Crystal record: LiMn4Fe3O12 (Im-3)

The starting structure is that of NaV4Mn3O12 (R-3), with Mn replaced by Fe, V replaced by Mn, and Na replaced by Li.

VASP relaxed the atoms and the lattice in PBE+U, with PBE PAW potentials (Li_sv, O, Mn_pv, Fe_pv), a 520 eV cutoff, Gaussian smearing of 0.05 eV, U = 3.9 eV on Mn d, U = 5.3 eV on Fe d and 4×4×4 k-points along the computed cell's own vectors. r2SCAN was run once at that geometry, with no U, from the same starting spins. The spins are collinear and spin–orbit coupling is left out, so no moment has an orbital part. An atom's moment is the part within a sphere round it, so the atoms' moments needn't add up to the cell's. In a test, such moments on V to Ni lay typically 0.2 to 0.4 μB from measured ordered moments. In a test, a search of spin orders like the one below ended with antiparallel spins for three in four known antiferromagnets, and with parallel ones for seven in eight ferromagnets.

Computing times, on virtual CPUs of a shared server
Method | k-points | Work | Runs | Total CPU time
PBE+U (VASP) | 4×4×4 | 1 cell of 20 atoms, relaxed | 9 | 2.1 h
r2SCAN (VASP) | 4×4×4 | 1 cell of 20 atoms, fixed geometry | 1 | 23 min
A total includes any relaxation, mostly from another method's geometry, and further runs for band edges, spin states, other properties or references, whose cells and meshes can differ.

A machine-learned potential finds that the relaxed structure, once disturbed, distorts and gains about 39 meV per atom or more. In a metal, r2SCAN tends to overstate moments. The PBE+U formation energy is against the pure elements, each relaxed by the same method but with no U on Mn or Fe. It includes the fitted corrections of Wang et al. (2021) that the Materials Project uses: −0.687 eV for each O, −1.668 eV for each Mn and −2.256 eV for each Fe. In a test on known compounds, such values lay typically 0.05 eV per atom from measured enthalpies, and over 0.18 in one case of ten. It doesn't show whether the crystal is stable against other compounds.

The crystal is cubic (Im-3). Its 20-atom cell in extended XYZ format, in Å:
20
Lattice="5.2438 3.0275 2.1408 -5.2438 3.0275 2.1408 0 -6.0551 2.1408" pbc="T T T"
Li 0 0 0
O -0.99 1.307 2.137
O 0.99 -3.604 2.661
O -0.99 3.604 3.762
O 0.99 -1.307 4.285
O -0.637 -1.511 2.137
O 2.626 2.66 2.661
O -2.626 -2.66 3.762
O 0.637 1.511 4.285
O 1.627 0.204 2.137
O -3.617 0.944 2.661
O 3.617 -0.944 3.762
O -1.627 -0.204 4.285
Mn 0 0 3.211
Mn -2.622 1.514 1.07
Mn 2.622 1.514 1.07
Mn 0 -3.028 1.07
Fe 0 3.028 2.141
Fe -2.622 -1.514 2.141
Fe 2.622 -1.514 2.141

Spin moments in μB, in the same order of atoms:
PBE+U: 0.00 0.18 0.18 0.18 0.18 0.18 0.18 0.18 0.18 0.18 0.18 0.18 0.18 −3.55 −3.54 −3.54 −3.54 4.26 4.26 4.26
r2SCAN: 0.00 0.13 0.13 0.13 0.13 0.13 0.13 0.13 0.13 0.13 0.13 0.13 0.13 −3.20 −3.20 −3.20 −3.20 4.01 4.01 4.01

Net spin moment of the 20-atom cell: PBE+U gives 1.00 μB, r2SCAN gives 1.00 μB
Formation energy: PBE+U gives −1.722 eV/atom
Volume: PBE+U gives 10.20 Å³ per atom

In PBE+U the state given has antiparallel spins that don't cancel, and no gap or one of under 0.1 eV. Its spins started with sizes of 5 μB on Mn and 5 μB on Fe. The crystal was first relaxed from a start with parallel spins, and two other patterns of signs were then tried at that geometry. The lower lay 17 meV per atom of Fe or Mn below the first state, so it was relaxed in its turn and is the one given. The first had parallel spins, with a net moment of 29.00 μB for this cell. An order that wasn't tried may lie lower. The relaxation kept the symmetry of the atoms and their starting spins. Any distortions of under 0.02 Å were then averaged out. The crystal started in the space group R-3 and ended in Im-3. That change may belong to this one state at 0 K, and need not be seen in a sample.